Relaxed structures: SiO2

Biaxial strain was applied to SiO2 in the (100) plane. Positive strain is tensile. The atoms and the rest of the lattice relaxed, so that the only stress is the imposed one.

SiO2 (I-42d), relaxed in SCAN+rVV10 (VASP):
{"group": "I-42d", "cell": {"a": 4.909, "c": 7.298}, "sites": [["O", "8d", 0.1029, 0.75, 0.125], ["Si", "4a", 0, 0, 0]]}

SiO2 (I-42d), -2.4% biaxial strain in the (100) plane, relaxed in HSE06 (VASP) (doubtful: two programs disagree under PBEsol):
{"group": "I2_12_12_1", "cell": {"a": 4.914, "b": 5.003, "c": 7.16}, "sites": [["O", "4a", 0.1003, 0.5, 0.75], ["O", "4b", 0.25, 0.1495, 0.5], ["Si", "4c", 0, 0.25, 0.6263]]}

SiO2 (I-42d), -2.4% biaxial strain in the (100) plane, relaxed in PBEsol (GPAW) (doubtful: two programs disagree under PBEsol):
{"group": "I2_12_12_1", "cell": {"a": 4.848, "b": 4.945, "c": 7.183}, "sites": [["O", "4a", 0.1215, 0.5, 0.75], ["O", "4b", 0.25, 0.1287, 0.5], ["Si", "4c", 0, 0.25, 0.6264]]}

SiO2 (I-42d), -2.4% biaxial strain in the (100) plane, relaxed in r2SCAN (VASP) (doubtful: two programs disagree under PBEsol):
{"group": "I2_12_12_1", "cell": {"a": 4.843, "b": 4.933, "c": 7.149}, "sites": [["O", "4a", 0.1131, 0.5, 0.75], ["O", "4b", 0.25, 0.137, 0.5], ["Si", "4c", 0, 0.25, 0.6263]]}

SiO2 (I-42d), -2.4% biaxial strain in the (100) plane, relaxed in SCAN+rVV10 (VASP):
{"group": "I2_12_12_1", "cell": {"a": 4.788, "b": 4.877, "c": 7.125}, "sites": [["O", "4a", 0.1203, 0.5, 0.75], ["O", "4b", 0.25, 0.13, 0.5], ["Si", "4c", 0, 0.25, 0.6263]]}

SiO2 (I-42d), -2.4% biaxial strain in the (100) plane, relaxed in LDA (SIESTA):
{"group": "I2_12_12_1", "cell": {"a": 4.522, "b": 4.641, "c": 7.113}, "sites": [["O", "4a", 0.1577, 0.5, 0.75], ["O", "4b", 0.25, 0.094, 0.5], ["Si", "4c", 0, 0.25, 0.6268]]}

SiO2 (I-42d), -1.2% biaxial strain in the (100) plane, relaxed in HSE06 (VASP):
{"group": "I2_12_12_1", "cell": {"a": 4.975, "b": 5.016, "c": 7.248}, "sites": [["O", "4a", 0.0912, 0.5, 0.75], ["O", "4b", 0.25, 0.1586, 0.5], ["Si", "4c", 0, 0.25, 0.6256]]}

SiO2 (I-42d), -1.2% biaxial strain in the (100) plane, relaxed in PBEsol (GPAW):
{"group": "I2_12_12_1", "cell": {"a": 4.907, "b": 4.954, "c": 7.271}, "sites": [["O", "4a", 0.1135, 0.5, 0.75], ["O", "4b", 0.25, 0.1365, 0.5], ["Si", "4c", 0, 0.25, 0.6257]]}

SiO2 (I-42d), -1.2% biaxial strain in the (100) plane, relaxed in r2SCAN (VASP):
{"group": "I2_12_12_1", "cell": {"a": 4.903, "b": 4.946, "c": 7.237}, "sites": [["O", "4a", 0.1045, 0.5, 0.75], ["O", "4b", 0.25, 0.1454, 0.5], ["Si", "4c", 0, 0.25, 0.6256]]}

SiO2 (I-42d), -1.2% biaxial strain in the (100) plane, relaxed in SCAN+rVV10 (VASP):
{"group": "I2_12_12_1", "cell": {"a": 4.847, "b": 4.888, "c": 7.213}, "sites": [["O", "4a", 0.1121, 0.5, 0.75], ["O", "4b", 0.25, 0.1379, 0.5], ["Si", "4c", 0, 0.25, 0.6256]]}

SiO2 (I-42d), -1.2% biaxial strain in the (100) plane, relaxed in LDA (SIESTA):
{"group": "I2_12_12_1", "cell": {"a": 4.577, "b": 4.634, "c": 7.2}, "sites": [["O", "4a", 0.1516, 0.5, 0.75], ["O", "4b", 0.25, 0.0989, 0.5], ["Si", "4c", 0, 0.25, 0.6258]]}

SiO2 (I-42d), +1.2% biaxial strain in the (100) plane, relaxed in HSE06 (VASP):
{"group": "I2_12_12_1", "cell": {"a": 5.053, "b": 5.096, "c": 7.424}, "sites": [["O", "4a", 0.0683, 0, 0.75], ["O", "4b", 0.25, 0.3187, 0.5], ["Si", "4c", 0, 0.25, 0.6256]]}

SiO2 (I-42d), +1.2% biaxial strain in the (100) plane, relaxed in PBEsol (GPAW):
{"group": "I2_12_12_1", "cell": {"a": 4.983, "b": 5.026, "c": 7.448}, "sites": [["O", "4a", 0.0955, 0, 0.75], ["O", "4b", 0.25, 0.3458, 0.5], ["Si", "4c", 0, 0.25, 0.6256]]}

SiO2 (I-42d), +1.2% biaxial strain in the (100) plane, relaxed in r2SCAN (VASP):
{"group": "I2_12_12_1", "cell": {"a": 4.982, "b": 5.022, "c": 7.413}, "sites": [["O", "4a", 0.0847, 0, 0.75], ["O", "4b", 0.25, 0.335, 0.5], ["Si", "4c", 0, 0.25, 0.6255]]}

SiO2 (I-42d), +1.2% biaxial strain in the (100) plane, relaxed in SCAN+rVV10 (VASP):
{"group": "I2_12_12_1", "cell": {"a": 4.92, "b": 4.965, "c": 7.388}, "sites": [["O", "4a", 0.094, 0, 0.75], ["O", "4b", 0.25, 0.3443, 0.5], ["Si", "4c", 0, 0.25, 0.6256]]}

SiO2 (I-42d), +1.2% biaxial strain in the (100) plane, relaxed in LDA (SIESTA):
{"group": "I2_12_12_1", "cell": {"a": 4.634, "b": 4.688, "c": 7.375}, "sites": [["O", "4a", 0.1394, 0, 0.75], ["O", "4b", 0.25, 0.3892, 0.5], ["Si", "4c", 0, 0.25, 0.6257]]}

SiO2 (I-42d), +2.4% biaxial strain in the (100) plane, relaxed in HSE06 (VASP):
{"group": "I2_12_12_1", "cell": {"a": 5.08, "b": 5.156, "c": 7.512}, "sites": [["O", "4a", 0.0529, 0, 0.75], ["O", "4b", 0.25, 0.3038, 0.5], ["Si", "4c", 0, 0.25, 0.6261]]}

SiO2 (I-42d), +2.4% biaxial strain in the (100) plane, relaxed in PBEsol (GPAW):
{"group": "I2_12_12_1", "cell": {"a": 5.004, "b": 5.086, "c": 7.536}, "sites": [["O", "4a", 0.0848, 0, 0.75], ["O", "4b", 0.25, 0.3357, 0.5], ["Si", "4c", 0, 0.25, 0.6261]]}

SiO2 (I-42d), +2.4% biaxial strain in the (100) plane, relaxed in r2SCAN (VASP):
{"group": "I2_12_12_1", "cell": {"a": 5.006, "b": 5.082, "c": 7.501}, "sites": [["O", "4a", 0.0727, 0, 0.75], ["O", "4b", 0.25, 0.3236, 0.5], ["Si", "4c", 0, 0.25, 0.626]]}

SiO2 (I-42d), +2.4% biaxial strain in the (100) plane, relaxed in SCAN+rVV10 (VASP):
{"group": "I2_12_12_1", "cell": {"a": 4.942, "b": 5.024, "c": 7.476}, "sites": [["O", "4a", 0.0832, 0, 0.75], ["O", "4b", 0.25, 0.334, 0.5], ["Si", "4c", 0, 0.25, 0.6261]]}

SiO2 (I-42d), +2.4% biaxial strain in the (100) plane, relaxed in LDA (SIESTA):
{"group": "I2_12_12_1", "cell": {"a": 4.638, "b": 4.744, "c": 7.463}, "sites": [["O", "4a", 0.1328, 0, 0.75], ["O", "4b", 0.25, 0.3827, 0.5], ["Si", "4c", 0, 0.25, 0.6263]]}

SiO2 (I-42d), +2.4% biaxial strain in the (100) plane, other dimensions held, relaxed in HSE06 (VASP):
{"group": "I2_12_12_1", "cell": {"a": 5.035, "b": 5.156, "c": 7.512}, "sites": [["O", "4a", 0.058, 0, 0.75], ["O", "4b", 0.25, 0.3094, 0.5], ["Si", "4c", 0, 0.25, 0.6267]]}

SiO2 (I-42d), +2.4% biaxial strain in the (100) plane, other dimensions held, relaxed in PBEsol (GPAW):
{"group": "I2_12_12_1", "cell": {"a": 4.967, "b": 5.086, "c": 7.536}, "sites": [["O", "4a", 0.0877, 0, 0.75], ["O", "4b", 0.25, 0.3389, 0.5], ["Si", "4c", 0, 0.25, 0.6266]]}

SiO2 (I-42d), +2.4% biaxial strain in the (100) plane, other dimensions held, relaxed in r2SCAN (VASP):
{"group": "I2_12_12_1", "cell": {"a": 4.962, "b": 5.082, "c": 7.501}, "sites": [["O", "4a", 0.0766, 0, 0.75], ["O", "4b", 0.25, 0.3278, 0.5], ["Si", "4c", 0, 0.25, 0.6266]]}

SiO2 (I-42d), +2.4% biaxial strain in the (100) plane, other dimensions held, relaxed in SCAN+rVV10 (VASP):
{"group": "I2_12_12_1", "cell": {"a": 4.906, "b": 5.024, "c": 7.476}, "sites": [["O", "4a", 0.0859, 0, 0.75], ["O", "4b", 0.25, 0.337, 0.5], ["Si", "4c", 0, 0.25, 0.6266]]}

SiO2 (I-42d), +2.4% biaxial strain in the (100) plane, other dimensions held, relaxed in LDA (SIESTA):
{"group": "I2_12_12_1", "cell": {"a": 4.633, "b": 4.744, "c": 7.463}, "sites": [["O", "4a", 0.1331, 0, 0.75], ["O", "4b", 0.25, 0.383, 0.5], ["Si", "4c", 0, 0.25, 0.6264]]}
